Relaxed structures: Fe3Pt

In Fe3Pt, one Fe atom in 24 was replaced by Li, Pb or Bi. All runs used one cell of 32 atoms, in which the atoms and the lattice relaxed.

Li substituting for Fe in Fe3Pt (Pm-3m), 1 in 24, spin-polarized, relaxed in r2SCAN:
{"group": "P4/mmm", "cell": {"a": 7.281, "c": 7.911}, "sites": [["Fe", "1b", 0, 0, 0.5], ["Fe", "1c", 0.5, 0.5, 0], ["Fe", "1d", 0.5, 0.5, 0.5], ["Fe", "2e", 0, 0.5, 0.5], ["Fe", "2f", 0, 0.5, 0], ["Fe", "8s", 0, 0.2498, 0.2484], ["Fe", "8t", 0.2496, 0.5, 0.2506], ["Li", "1a", 0, 0, 0], ["Pt", "4j", 0.2474, 0.2474, 0], ["Pt", "4k", 0.249, 0.249, 0.5]]}

Li substituting for Fe in Fe3Pt (Pm-3m), 1 in 24, spin-polarized, relaxed in PBEsol:
{"group": "P4/mmm", "cell": {"a": 7.313, "c": 7.401}, "sites": [["Fe", "1b", 0, 0, 0.5], ["Fe", "1c", 0.5, 0.5, 0], ["Fe", "1d", 0.5, 0.5, 0.5], ["Fe", "2e", 0, 0.5, 0.5], ["Fe", "2f", 0, 0.5, 0], ["Fe", "8s", 0, 0.2525, 0.2505], ["Fe", "8t", 0.2508, 0.5, 0.2501], ["Li", "1a", 0, 0, 0], ["Pt", "4j", 0.2481, 0.2481, 0], ["Pt", "4k", 0.25, 0.25, 0.5]]}

Pb substituting for Fe in Fe3Pt (Pm-3m), 1 in 24, spin-polarized, relaxed in r2SCAN:
{"group": "P4/mmm", "cell": {"a": 7.442, "c": 7.802}, "sites": [["Fe", "1b", 0, 0, 0.5], ["Fe", "1c", 0.5, 0.5, 0], ["Fe", "1d", 0.5, 0.5, 0.5], ["Fe", "2e", 0, 0.5, 0.5], ["Fe", "2f", 0, 0.5, 0], ["Fe", "8s", 0, 0.2739, 0.254], ["Fe", "8t", 0.2578, 0.5, 0.2549], ["Pb", "1a", 0, 0, 0], ["Pt", "4j", 0.2603, 0.2603, 0], ["Pt", "4k", 0.249, 0.249, 0.5]]}

Pb substituting for Fe in Fe3Pt (Pm-3m), 1 in 24, spin-polarized, relaxed in PBEsol:
{"group": "P4/mmm", "cell": {"a": 7.394, "c": 7.431}, "sites": [["Fe", "1b", 0, 0, 0.5], ["Fe", "1c", 0.5, 0.5, 0], ["Fe", "1d", 0.5, 0.5, 0.5], ["Fe", "2e", 0, 0.5, 0.5], ["Fe", "2f", 0, 0.5, 0], ["Fe", "8s", 0, 0.2691, 0.2555], ["Fe", "8t", 0.2569, 0.5, 0.2552], ["Pb", "1a", 0, 0, 0], ["Pt", "4j", 0.2595, 0.2595, 0], ["Pt", "4k", 0.2502, 0.2502, 0.5]]}

Bi substituting for Fe in Fe3Pt (Pm-3m), 1 in 24, spin-polarized, relaxed in r2SCAN:
{"group": "P4/mmm", "cell": {"a": 7.452, "c": 7.81}, "sites": [["Bi", "1a", 0, 0, 0], ["Fe", "1b", 0, 0, 0.5], ["Fe", "1c", 0.5, 0.5, 0], ["Fe", "1d", 0.5, 0.5, 0.5], ["Fe", "2e", 0, 0.5, 0.5], ["Fe", "2f", 0, 0.5, 0], ["Fe", "8s", 0, 0.2756, 0.2547], ["Fe", "8t", 0.2579, 0.5, 0.2555], ["Pt", "4j", 0.2614, 0.2614, 0], ["Pt", "4k", 0.2488, 0.2488, 0.5]]}

Bi substituting for Fe in Fe3Pt (Pm-3m), 1 in 24, spin-polarized, relaxed in PBEsol:
{"group": "P4/mmm", "cell": {"a": 7.397, "c": 7.449}, "sites": [["Bi", "1a", 0, 0, 0], ["Fe", "1b", 0, 0, 0.5], ["Fe", "1c", 0.5, 0.5, 0], ["Fe", "1d", 0.5, 0.5, 0.5], ["Fe", "2e", 0, 0.5, 0.5], ["Fe", "2f", 0, 0.5, 0], ["Fe", "8s", 0, 0.2703, 0.2564], ["Fe", "8t", 0.2569, 0.5, 0.2558], ["Pt", "4j", 0.2604, 0.2604, 0], ["Pt", "4k", 0.2502, 0.2502, 0.5]]}
